Relaxed structures: WMo2C3

In WMo2C3, every Mo atom was replaced by Ti, V or Nb. Each began in the structure of WMo2C3, and the atoms and the lattice relaxed within its symmetry.

WMo2C3 (Cm), relaxed in r2SCAN+SOC:
{"group": "Cm", "cell": {"a": 7.571, "b": 2.91, "c": 5.78, "beta": 102.53}, "sites": [["C", "2a", 0.1113, 0.5, 0.2782], ["C", "2a", 0.2775, 0, 0.9453], ["C", "2a", 0.4445, 0.5, 0.6099], ["Mo", "2a", 0.1665, 0.5, 0.6677], ["Mo", "2a", 0.4998, 0.5, 0.9996], ["W", "2a", 0.3337, 0, 0.3327]]}

WMo2C3 (Cm), relaxed in HSE06:
{"group": "Cm", "cell": {"a": 7.527, "b": 2.893, "c": 5.743, "beta": 102.41}, "sites": [["C", "2a", 0.111, 0.5, 0.2778], ["C", "2a", 0.2774, 0, 0.9446], ["C", "2a", 0.4449, 0.5, 0.6108], ["Mo", "2a", 0.1665, 0.5, 0.6679], ["Mo", "2a", 0.4998, 0.5, 0.9994], ["W", "2a", 0.3337, 0, 0.3327]]}

WMo2C3 (Cm), relaxed in HSE12:
{"group": "Cm", "cell": {"a": 7.517, "b": 2.888, "c": 5.734, "beta": 102.39}, "sites": [["C", "2a", 0.111, 0.5, 0.2777], ["C", "2a", 0.2774, 0, 0.9445], ["C", "2a", 0.445, 0.5, 0.6109], ["Mo", "2a", 0.1665, 0.5, 0.668], ["Mo", "2a", 0.4998, 0.5, 0.9995], ["W", "2a", 0.3337, 0, 0.3327]]}

WTi2C3 (Cm), relaxed in r2SCAN:
{"group": "Cm", "cell": {"a": 7.359, "b": 2.975, "c": 6.022, "beta": 104.16}, "sites": [["C", "2a", 0.12, 0.5, 0.2892], ["C", "2a", 0.2772, 0, 0.9457], ["C", "2a", 0.4405, 0.5, 0.594], ["Ti", "2a", 0.1684, 0.5, 0.6691], ["Ti", "2a", 0.4908, 0.5, 0.0087], ["W", "2a", 0.3364, 0, 0.3266]]}

WTi2C3 (Cm), relaxed in PBEsol:
{"group": "Cm", "cell": {"a": 7.355, "b": 2.952, "c": 5.941, "beta": 103.93}, "sites": [["C", "2a", 0.1187, 0.5, 0.2874], ["C", "2a", 0.2765, 0, 0.9466], ["C", "2a", 0.4413, 0.5, 0.5958], ["Ti", "2a", 0.1689, 0.5, 0.6694], ["Ti", "2a", 0.4924, 0.5, 0.0057], ["W", "2a", 0.3356, 0, 0.3284]]}

WTi2C3 (Cm), relaxed in r2SCAN+SOC:
{"group": "Cm", "cell": {"a": 7.359, "b": 2.974, "c": 6.022, "beta": 104.18}, "sites": [["C", "2a", 0.1199, 0.5, 0.2891], ["C", "2a", 0.2771, 0, 0.9458], ["C", "2a", 0.4405, 0.5, 0.5939], ["Ti", "2a", 0.1685, 0.5, 0.669], ["Ti", "2a", 0.4909, 0.5, 0.0088], ["W", "2a", 0.3364, 0, 0.3266]]}

WTi2C3 (Cm), relaxed in HSE06:
{"group": "Cm", "cell": {"a": 7.329, "b": 2.96, "c": 6.004, "beta": 104.22}, "sites": [["C", "2a", 0.12, 0.5, 0.2903], ["C", "2a", 0.2771, 0, 0.9455], ["C", "2a", 0.4413, 0.5, 0.5931], ["Ti", "2a", 0.1683, 0.5, 0.6688], ["Ti", "2a", 0.4903, 0.5, 0.0103], ["W", "2a", 0.3364, 0, 0.3253]]}

WTi2C3 (Cm), relaxed in HSE12:
{"group": "Cm", "cell": {"a": 7.323, "b": 2.956, "c": 5.999, "beta": 104.3}, "sites": [["C", "2a", 0.12, 0.5, 0.2905], ["C", "2a", 0.2771, 0, 0.9454], ["C", "2a", 0.4415, 0.5, 0.5931], ["Ti", "2a", 0.1681, 0.5, 0.6689], ["Ti", "2a", 0.4901, 0.5, 0.0109], ["W", "2a", 0.3365, 0, 0.3246]]}

WV2C3 (Cm), relaxed in PBEsol:
{"group": "Cm", "cell": {"a": 7.336, "b": 2.846, "c": 5.593, "beta": 103.33}, "sites": [["C", "2a", 0.1099, 0.5, 0.2764], ["C", "2a", 0.2774, 0, 0.9393], ["C", "2a", 0.4464, 0.5, 0.6168], ["V", "2a", 0.1697, 0.5, 0.6726], ["V", "2a", 0.4967, 0.5, 0.9951], ["W", "2a", 0.3333, 0, 0.3331]]}

WV2C3 (Cm), relaxed in r2SCAN+SOC:
{"group": "Cm", "cell": {"a": 7.378, "b": 2.869, "c": 5.63, "beta": 103.89}, "sites": [["C", "2a", 0.1104, 0.5, 0.277], ["C", "2a", 0.2768, 0, 0.939], ["C", "2a", 0.4465, 0.5, 0.6171], ["V", "2a", 0.1721, 0.5, 0.6699], ["V", "2a", 0.4942, 0.5, 0.9971], ["W", "2a", 0.3335, 0, 0.3332]]}

WV2C3 (Cm), relaxed in HSE06:
{"group": "Cm", "cell": {"a": 7.358, "b": 2.852, "c": 5.603, "beta": 104.24}, "sites": [["C", "2a", 0.1091, 0.5, 0.2765], ["C", "2a", 0.2771, 0, 0.9366], ["C", "2a", 0.4485, 0.5, 0.6202], ["V", "2a", 0.1756, 0.5, 0.6652], ["V", "2a", 0.4904, 0.5, 0.0004], ["W", "2a", 0.3326, 0, 0.3345]]}

WV2C3 (Cm), relaxed in HSE12:
{"group": "Cm", "cell": {"a": 7.359, "b": 2.847, "c": 5.602, "beta": 104.45}, "sites": [["C", "2a", 0.1084, 0.5, 0.2771], ["C", "2a", 0.279, 0, 0.9353], ["C", "2a", 0.4489, 0.5, 0.6214], ["V", "2a", 0.1766, 0.5, 0.6627], ["V", "2a", 0.4882, 0.5, 0.0021], ["W", "2a", 0.3322, 0, 0.3348]]}

WNb2C3 (Cm), relaxed in PBEsol:
{"group": "Cm", "cell": {"a": 7.66, "b": 2.975, "c": 5.926, "beta": 103.07}, "sites": [["C", "2a", 0.1155, 0.5, 0.2818], ["C", "2a", 0.2771, 0, 0.9508], ["C", "2a", 0.4409, 0.5, 0.6001], ["Nb", "2a", 0.1677, 0.5, 0.6637], ["Nb", "2a", 0.4984, 0.5, 0.0043], ["W", "2a", 0.3337, 0, 0.3327]]}

WNb2C3 (Cm), relaxed in r2SCAN+SOC:
{"group": "Cm", "cell": {"a": 7.685, "b": 3.0, "c": 5.976, "beta": 103.29}, "sites": [["C", "2a", 0.1156, 0.5, 0.2819], ["C", "2a", 0.277, 0, 0.9509], ["C", "2a", 0.4407, 0.5, 0.5995], ["Nb", "2a", 0.1683, 0.5, 0.6622], ["Nb", "2a", 0.4978, 0.5, 0.0061], ["W", "2a", 0.3339, 0, 0.3327]]}

WNb2C3 (Cm), relaxed in HSE06:
{"group": "Cm", "cell": {"a": 7.637, "b": 2.985, "c": 5.954, "beta": 103.3}, "sites": [["C", "2a", 0.1155, 0.5, 0.282], ["C", "2a", 0.2767, 0, 0.9506], ["C", "2a", 0.4411, 0.5, 0.5997], ["Nb", "2a", 0.1688, 0.5, 0.6618], ["Nb", "2a", 0.4969, 0.5, 0.0067], ["W", "2a", 0.3343, 0, 0.3326]]}

WNb2C3 (Cm), relaxed in HSE12:
{"group": "Cm", "cell": {"a": 7.621, "b": 2.983, "c": 5.955, "beta": 103.33}, "sites": [["C", "2a", 0.1154, 0.5, 0.2818], ["C", "2a", 0.2766, 0, 0.9506], ["C", "2a", 0.4413, 0.5, 0.5996], ["Nb", "2a", 0.1693, 0.5, 0.661], ["Nb", "2a", 0.4963, 0.5, 0.0077], ["W", "2a", 0.3345, 0, 0.3326]]}

WTi2C3 (Cm), held on the lattice of WMo2C3, relaxed in r2SCAN:
{"group": "Cm", "cell": {"a": 7.572, "b": 2.911, "c": 5.781, "beta": 102.53}, "sites": [["C", "2a", 0.1191, 0.5, 0.2871], ["C", "2a", 0.2796, 0, 0.9438], ["C", "2a", 0.4384, 0.5, 0.5986], ["Ti", "2a", 0.1691, 0.5, 0.6706], ["Ti", "2a", 0.4922, 0.5, 0.0044], ["W", "2a", 0.335, 0, 0.3289]]}

WTi2C3 (Cm), held on the lattice of WMo2C3, relaxed in PBEsol:
{"group": "Cm", "cell": {"a": 7.536, "b": 2.893, "c": 5.749, "beta": 102.41}, "sites": [["C", "2a", 0.1176, 0.5, 0.2855], ["C", "2a", 0.2781, 0, 0.9457], ["C", "2a", 0.4399, 0.5, 0.5995], ["Ti", "2a", 0.1688, 0.5, 0.6702], ["Ti", "2a", 0.4943, 0.5, 0.0026], ["W", "2a", 0.3346, 0, 0.3298]]}

WTi2C3 (Cm), held on the lattice of WMo2C3, relaxed in r2SCAN+SOC:
{"group": "Cm", "cell": {"a": 7.571, "b": 2.91, "c": 5.78, "beta": 102.53}, "sites": [["C", "2a", 0.1191, 0.5, 0.2871], ["C", "2a", 0.2796, 0, 0.9439], ["C", "2a", 0.4384, 0.5, 0.5985], ["Ti", "2a", 0.1691, 0.5, 0.6705], ["Ti", "2a", 0.4922, 0.5, 0.0045], ["W", "2a", 0.335, 0, 0.3289]]}

WTi2C3 (Cm), held on the lattice of WMo2C3, relaxed in HSE06:
{"group": "Cm", "cell": {"a": 7.527, "b": 2.893, "c": 5.743, "beta": 102.41}, "sites": [["C", "2a", 0.1197, 0.5, 0.2883], ["C", "2a", 0.2807, 0, 0.9422], ["C", "2a", 0.4378, 0.5, 0.5984], ["Ti", "2a", 0.1689, 0.5, 0.6708], ["Ti", "2a", 0.4913, 0.5, 0.0052], ["W", "2a", 0.335, 0, 0.3283]]}

WTi2C3 (Cm), held on the lattice of WMo2C3, relaxed in HSE12:
{"group": "Cm", "cell": {"a": 7.518, "b": 2.888, "c": 5.734, "beta": 102.39}, "sites": [["C", "2a", 0.1199, 0.5, 0.2887], ["C", "2a", 0.2807, 0, 0.9418], ["C", "2a", 0.4376, 0.5, 0.5984], ["Ti", "2a", 0.1689, 0.5, 0.6709], ["Ti", "2a", 0.491, 0.5, 0.0058], ["W", "2a", 0.3352, 0, 0.3277]]}
